Sn2PbSi (Pmm2)

This crystal was built from Sn2GeSi (Pmm2; itself made from Ge by substitution) by replacing Ge by Pb.

Method
GPAW relaxed the cell in PBE, with GPAW's PBE PAW data sets, plane waves to 550 eV, Gaussian smearing of 0.1 eV. A copy was also relaxed with the machine-learned potential PET-OMat-S.

Computing times, on virtual CPUs of a shared server
Method | k-points | One run
PBE (GPAW) | 9×9×6 | 3.2 min on 2 CPUs
r2SCAN (VASP) | 9×9×6 | not given
PET-OMat-S | n/a | under 1 s on 1 CPU
One run is the wall time to compute the 4-atom cell from scratch, at fixed geometry with those k-points, plus any analysis of its bands, orbitals and charges, which differs between methods.

The density of states is a broadened average over interpolated bands, and can be 20% or more from the value at the Fermi level itself.

Structure
The crystal is orthorhombic (Pmm2). Its primitive cell in extended XYZ format, in Å:
4
Lattice="0 0 4.5093 0 4.5694 0 -6.5124 0 0" pbc="T T T"
Si -3.296 2.285 2.255
Pb -1.775 0 2.255
Sn -6.456 0 0
Sn -4.754 2.285 0

Properties
Property | PBE | PET-OMat-S
Formation energy (eV/atom) | 0.213 | 0.226
Volume per atom (Å³) | 33.55 | 33.83
Bulk modulus (GPa) | n/a | 38
Density of states at E_F (states/eV per atom) | 0.12 | n/a

It has no band gap in PBE.

Stability
At 0 K, PET-OMat-S finds no imaginary vibration in a supercell of 64 atoms. In PBE it is unstable against its elements.